Relaxed structures: Er

Films of Er with (10-10) faces were cut to different thicknesses. Each has the bulk's composition, and bare surfaces. The in-plane lattice was held at the bulk's, and all atoms relaxed.

Er (P63/mmc), spin-polarized, relaxed in PBEsol:
{"group": "P6_3/mmc", "cell": {"a": 3.522, "c": 5.705}, "sites": [["Er", "2c", "1/3", "2/3", 0.25]]}

Er (P63/mmc), spin-polarized, relaxed in r2SCAN (doubtful):
{"group": "P6_3/mmc", "cell": {"a": 3.6, "c": 5.8}, "sites": [["Er", "2c", "1/3", "2/3", 0.25]]}

The (10-10) surface of Er (P63/mmc), 6.1 Å film, spin-polarized, relaxed in PBEsol:
4
Lattice="3.5226 0 0 0 5.7055 0 0 0 17.0679" pbc="T T F"
Er 1.761 4.279 6.451
Er 0 1.426 7.628
Er 0 4.279 9.439
Er 1.761 1.426 10.617

The (10-10) surface of Er (P63/mmc), 6.1 Å film, spin-polarized, relaxed in r2SCAN (doubtful):
4
Lattice="3.6002 0 0 0 5.8002 0 0 0 17.0679" pbc="T T F"
Er 1.8 4.35 6.511
Er 0 1.45 7.655
Er 0 4.35 9.413
Er 1.8 1.45 10.557
